Lu3TiSn2N2 (P3m1)

This crystal was modelled from Sc3TiSn2N2 (P3m1) by replacing Sc by Lu.

We optimised the atoms and lattice with plane-wave r2SCAN in our DFT code, keeping the symmetry. For comparison we relaxed it with PBEsol (our DFT code) and the machine-learned potential PET-OMat-S.

Computing times, on virtual CPUs of a shared AMD EPYC server
Method | k-points | One run
r2SCAN (our DFT code) | 14×14×3 | 1.8 min on 1 CPU
PBEsol (our DFT code) | 14×14×3 | 71 s on 1 CPU
r2SCAN+SOC (our DFT code) | 14×14×3 | 2.8 min on 2 CPUs
HSE06 (our DFT code) | 11×11×3 | 95 s on 8 CPUs
PET-OMat-S | n/a | under 1 s on 1 CPU
PBEsol+DMFT (w2dynamics) | 12×12×2 | not given
One run is the wall time to compute the 8-atom cell from scratch, at fixed geometry with those k-points, plus any analysis of its bands, orbitals and charges, which differs between methods. DMFT's k-points and times are for primitive cells, which can have fewer atoms, and one run covers its bands and all the iterations of its loop.

The density of states is a broadened average over interpolated bands, and can be 20% or more from the value at the Fermi level itself.

The crystal is trigonal (P3m1). Its primitive cell in JSON:
{"lattice_angstrom": [[-1.6761, 2.903, 0.0], [-1.6761, -2.903, 0.0], [0.0, 0.0, 14.561]], "species": ["N", "N", "Lu", "Lu", "Lu", "Ti", "Sn", "Sn"], "fractional": [[0.6667, 0.3333, 0.4278], [0.6667, 0.3333, 0.9121], [0.0, 0.0, 0.9986], [0.0, 0.0, 0.3404], [0.3333, 0.6667, 0.5167], [0.3333, 0.6667, 0.8402], [0.0, 0.0, 0.6869], [0.3333, 0.6667, 0.1701]]}

Property | Method and value
Formation energy (eV/atom) | r2SCAN gives −1.233, PBEsol gives −1.235, PET-OMat-S gives −1.160
Volume per atom (Å³) | r2SCAN gives 17.71, PBEsol gives 17.28, PET-OMat-S gives 17.96
Bulk modulus (GPa) | r2SCAN gives 118, PBEsol gives 120, PET-OMat-S gives 105
Density of states at E_F (states/eV per atom) | r2SCAN gives 0.40, PBEsol gives 0.41
Shear modulus (GPa) | r2SCAN gives 75, PBEsol gives 76, PET-OMat-S gives 67

It has no band gap in r2SCAN, and the states at the Fermi level are mainly Lu d and Ti d. It has none in HSE06 either. Local-orbital PBEsol in the program CP2K has no result, as it failed a test of convergence. Dynamical mean-field theory (PBEsol+DMFT in w2dynamics; U = 4.6 eV and J = 0.57 eV on Ti d; a static U of 6 eV on N p; no 4f states) describes the paramagnet at 600 K. Such results depend on U and J, and some true Mott insulators stay metals. The paramagnet is a Fermi liquid. It has a mass enhancement of 1.1 and no large unscreened d moment.

At 0 K, PBEsol finds no imaginary vibration at the zone centre.